Computed properties of Hf5NbN6 (P-3m1)

Hf5NbN6 was derived from Ti5NbN6 (P-3m1; itself made from TiN by substitution) by replacing Ti by Hf.

We optimised the atoms and lattice with plane-wave r2SCAN in VASP, keeping the symmetry. For comparison we relaxed it with PBE (VASP), the machine-learned potential MACE-MPA-0 and LDA (Quantum ESPRESSO).

Computing times, on virtual CPUs of a shared server
Method | k-points | One run
r2SCAN (VASP) | 12×12×2 | not given
r2SCAN (GPAW) | 12×12×2 | 8 min on 8 CPUs
PBE (VASP) | 12×12×2 | not given
LDA (Quantum ESPRESSO) | 12×12×2 | not given
TPSS (VASP) | 12×12×2 | not given
MACE-MPA-0 | n/a | under 1 s on 1 CPU
One run is the wall time to compute the 12-atom cell from scratch, at fixed geometry with those k-points, plus any analysis of its bands, orbitals and charges, which differs between methods.

The density of states is a broadened average over interpolated bands, and can be 20% or more from the value at the Fermi level itself.

Property | r2SCAN | PBE | MACE-MPA-0 | LDA
Formation energy (eV/atom) | −1.859 | −1.635 | −1.692 | −2.134
Volume per atom (Å³) | 11.36 | 11.51 | 11.55 | 10.88
Bulk modulus (GPa) | n/a | n/a | 281 | n/a
Density of states within 0.4 eV of E_F (states/eV per atom) | 0.31 | 0.33 | n/a | 0.31

It has no band gap in r2SCAN, and the states at the Fermi level are mainly Hf d and Nb d.

At 0 K, MACE-MPA-0 finds it unstable, with imaginary vibration in a supercell of 48 atoms (down to 83i cm⁻¹).

data_Hf5NbN6
_symmetry_space_group_name_H-M 'P-3m1'
_symmetry_Int_Tables_number 164
_cell_length_a 3.178
_cell_length_b 3.178
_cell_length_c 15.593
_cell_angle_alpha 90
_cell_angle_beta 90
_cell_angle_gamma 120
loop_
_atom_site_label
_atom_site_fract_x
_atom_site_fract_y
_atom_site_fract_z
N1 0.6667 0.3333 0.0836
N2 0 0 0.2526
N3 0.3333 0.6667 0.415
Hf1 0.3333 0.6667 0.167
Hf2 0 0 0
Hf3 0.6667 0.3333 0.3365
Nb1 0 0 0.5